Magnetic moments of TiTa2Pd5Ni4 (I4/mmm)

The starting structure is that of ZrNb2Pd9 (I4/mmm), with the Pd on one of its sites replaced by Ni, Nb replaced by Ta, and Zr replaced by Ti.

Method
VASP relaxed the atoms and the lattice in PBE, with PBE PAW potentials (Ti_pv, Ni_pv, Pd, Ta_pv), a 520 eV cutoff, Gaussian smearing of 0.1 eV and 7×7×7 k-points along the computed cell's own vectors. The spins are collinear and spin–orbit coupling is left out, so no moment has an orbital part. An atom's moment is the part within a sphere round it, so the atoms' moments needn't add up to the cell's.

Computing times, on virtual CPUs of a shared Intel Xeon server
Method | k-points | Work | Runs | Total CPU time
PBE (VASP) | 7×7×7 | 1 cell of 12 atoms, relaxed | 6 | 5.3 h
A total includes any relaxation, mostly from another method's geometry, and further runs for band edges, spin states, other properties or references, whose cells and meshes can differ.

The PBE formation energy is against the pure elements, each relaxed by the same method, and has no fitted corrections. In a test on known compounds, such values lay typically 0.05 eV per atom from measured enthalpies, and over 0.18 in one case of ten. It doesn't show whether the crystal is stable against other compounds.

Structure
The crystal is tetragonal (I4/mmm). Its 12-atom cell in extended XYZ format, in Å:
12
Lattice="0 -3.8377 0 -3.8377 0 0 1.9189 -1.9189 -11.4176" pbc="T T T"
Ti 0 0 0
Ni -1.919 -3.838 -9.586
Ni -1.919 -3.838 -1.831
Ni 0 -1.919 -9.586
Ni 0 -1.919 -1.831
Pd 0 -1.919 -5.709
Pd -1.919 -3.838 -5.709
Pd -1.919 -1.919 0
Pd -1.919 -1.919 -7.799
Pd 0 -3.838 -3.619
Ta 0 -3.838 -7.768
Ta -1.919 -1.919 -3.649

Spin moments in μB, in the same order of atoms:
PBE: 0.00 0.00 0.00 0.00 0.00 0.00 0.00 0.00 0.00 0.00 0.00 0.00

Results
Property | Method and value
Net spin moment of the 12-atom cell | PBE gives 0.00 μB
Formation energy | PBE gives −0.426 eV/atom
Volume | PBE gives 14.01 Å³ per atom

In PBE the state given has no atom with a moment of 0.1 μB or more, and no gap or one of under 0.1 eV. Its spins started with sizes of 1.5 μB on Ni. The crystal was first relaxed from a start with parallel spins, and two other patterns of signs were then tried at that geometry. Both ended with much the same moments as the first. An order that wasn't tried may lie lower. The relaxation kept the symmetry of the atoms and their starting spins. Any distortions of under 0.02 Å were then averaged out.